Relaxed structures: In2AlP3

In In2AlP3, every P atom was replaced by As or Sb. Each began in the structure of In2AlP3, and the atoms and the lattice relaxed within its symmetry.

In2AlP3 (C2221), relaxed in r2SCAN:
{"group": "C222_1", "cell": {"a": 5.763, "b": 17.242, "c": 5.756}, "sites": [["Al", "4b", 0, 0.0805, 0.25], ["In", "4b", 0, 0.2479, 0.75], ["In", "4b", 0, 0.418, 0.25], ["P", "4a", 0.2262, 0, 0.5], ["P", "8c", 0.239, 0.1619, 0.0179]]}

In2AlP3 (C2221), relaxed in PBEsol:
{"group": "C222_1", "cell": {"a": 5.739, "b": 17.183, "c": 5.735}, "sites": [["Al", "4b", 0, 0.0806, 0.25], ["In", "4b", 0, 0.2478, 0.75], ["In", "4b", 0, 0.418, 0.25], ["P", "4a", 0.2271, 0, 0.5], ["P", "8c", 0.2396, 0.162, 0.0174]]}

In2AlAs3 (C2221), relaxed in r2SCAN:
{"group": "C222_1", "cell": {"a": 5.964, "b": 17.847, "c": 5.957}, "sites": [["Al", "4b", 0, 0.0805, 0.25], ["As", "4a", 0.2274, 0, 0.5], ["As", "8c", 0.2397, 0.1621, 0.0176], ["In", "4b", 0, 0.2477, 0.75], ["In", "4b", 0, 0.4179, 0.25]]}

In2AlSb3 (C2221), relaxed in r2SCAN:
{"group": "C222_1", "cell": {"a": 6.428, "b": 19.252, "c": 6.423}, "sites": [["Al", "4b", 0, 0.0809, 0.25], ["In", "4b", 0, 0.2478, 0.75], ["In", "4b", 0, 0.4174, 0.25], ["Sb", "4a", 0.2322, 0, 0.5], ["Sb", "8c", 0.2417, 0.163, 0.0149]]}

In2AlAs3 (C2221), held on the lattice of In2AlP3, relaxed in r2SCAN:
{"group": "C222_1", "cell": {"a": 5.763, "b": 17.242, "c": 5.756}, "sites": [["Al", "4b", 0, 0.0803, 0.25], ["As", "4a", 0.2267, 0, 0.5], ["As", "8c", 0.2421, 0.162, 0.0214], ["In", "4b", 0, 0.2453, 0.75], ["In", "4b", 0, 0.4177, 0.25]]}

In2AlAs3 (C2221), held on the lattice of In2AlP3, relaxed in PBEsol:
{"group": "C222_1", "cell": {"a": 5.739, "b": 17.183, "c": 5.735}, "sites": [["Al", "4b", 0, 0.0808, 0.25], ["As", "4a", 0.2259, 0, 0.5], ["As", "8c", 0.246, 0.1621, 0.0233], ["In", "4b", 0, 0.2432, 0.75], ["In", "4b", 0, 0.4181, 0.25]]}
